Crystal record: La2GaCu3O6 (C2/m)

La2GaCu3O6 was derived from LaCuO2 (R-3m) by replacing 33.3% of the La by Ga in an ordered pattern.

Structure relaxed by HSE06 in the program VASP. Also run on that structure: r2SCAN-L (VASP). Relaxed separately: r2SCAN (VASP) and the machine-learned potential MACE-MPA-0+D3(BJ).

Computing times, on virtual CPUs of a shared Intel Xeon server
Method | k-points | One run
HSE06 (VASP) | 3×3×3 | 10 min on 16 CPUs
r2SCAN (VASP) | 5×5×5 | 8.5 min on 16 CPUs
r2SCAN-L (VASP) | 5×5×5 | 35 min on 8 CPUs
r2SCANh (VASP) | 3×3×3 | 14 min on 16 CPUs
MACE-MPA-0+D3(BJ) | n/a | under 1 s on 1 CPU
One run is the wall time to compute the 12-atom cell from scratch, at fixed geometry with those k-points, plus any analysis of its bands, orbitals and charges, which differs between methods. Semilocal runs correct the energies, forces and stresses of HSE06 (VASP) and r2SCANh (VASP) for a coarse k-mesh, and a single run's time leaves them out.

r2SCAN-L is an orbital-free form of r2SCAN, which takes the density's Laplacian in place of the kinetic energy density. r2SCAN-L typically makes a semiconductor's gap 0.8 eV too narrow. The HSE06 k-mesh is coarse, which can put its gap about 0.05 eV off.

{"space_group": "C2/m (No. 12)", "abc_angstrom": [6.132, 10.646, 6.049], "angles": [90, 109.97, 90], "sites": [["O", "4i", 0.354, 0, 0.1823], ["O", "8j", 0.4176, 0.3581, 0.1803], ["Cu", "2d", 0, 0.5, 0.5], ["Cu", "4h", 0, 0.137, 0.5], ["Ga", "2a", 0, 0, 0], ["La", "4g", 0, 0.3329, 0]]}

La has 6 O at 2.42 to 2.44 Å; Ga has 6 O at 2.03 to 2.07 Å.

At 0 K, PBEsol in the program VASP finds it unstable, with imaginary vibration at the zone centre (down to 45i cm⁻¹).

Property | HSE06 | r2SCAN | MACE-MPA-0+D3(BJ) | r2SCAN-L
Band gap (eV) | 3.38 | 2.41 | n/a | 2.30
Formation energy (eV/atom) | −2.043 | −2.114 | −2.024 | n/a
Volume per atom (Å³) | 15.47 | 15.43 | 15.39 | n/a
Harmonic-mean hole mass (m_e) | n/a | 2.61 | n/a | n/a

In HSE06 the gap is indirect.